Relaxed structures: ZnPo

In ZnPo, one Zn atom in 16 was replaced by Ga or Au. All runs used one cell of 32 atoms, in which the atoms and the lattice relaxed.

ZnPo (F-43m), relaxed in r2SCAN+D3(BJ)-ATM+SOC:
{"group": "F-43m", "cell": {"a": 6.325}, "sites": [["Po", "4a", 0, 0, 0], ["Zn", "4d", 0.25, 0.25, 0.75]]}

Ga substituting for Zn in ZnPo (F-43m), 1 in 16, relaxed in r2SCAN (doubtful: the k-mesh, or the interpolation on it, may be too coarse):
{"group": "I-43m", "cell": {"a": 12.696}, "sites": [["Ga", "2a", 0, 0, 0], ["Po", "8c", 0.1264, 0.1264, 0.1264], ["Po", "24g", 0.1243, 0.3747, 0.3747], ["Zn", "6b", 0, 0, 0.5], ["Zn", "24g", 0.0028, 0.2509, 0.7491]]}

Ga substituting for Zn in ZnPo (F-43m), 1 in 16, relaxed in PBEsol (doubtful: the k-mesh, or the interpolation on it, may be too coarse):
{"group": "I-43m", "cell": {"a": 12.607}, "sites": [["Ga", "2a", 0, 0, 0], ["Po", "8c", 0.1268, 0.1268, 0.1268], ["Po", "24g", 0.1241, 0.3747, 0.3747], ["Zn", "6b", 0, 0, 0.5], ["Zn", "24g", 0.0028, 0.2509, 0.7491]]}

Au substituting for Zn in ZnPo (F-43m), 1 in 16, relaxed in r2SCAN+D3(BJ)-ATM+SOC:
{"group": "I-43m", "cell": {"a": 12.659}, "sites": [["Au", "2a", 0, 0, 0], ["Po", "8c", 0.1271, 0.1271, 0.1271], ["Po", "24g", 0.1241, 0.1241, 0.6262], ["Zn", "6b", 0, 0, 0.5], ["Zn", "24g", 0.002, 0.2506, 0.2506]]}
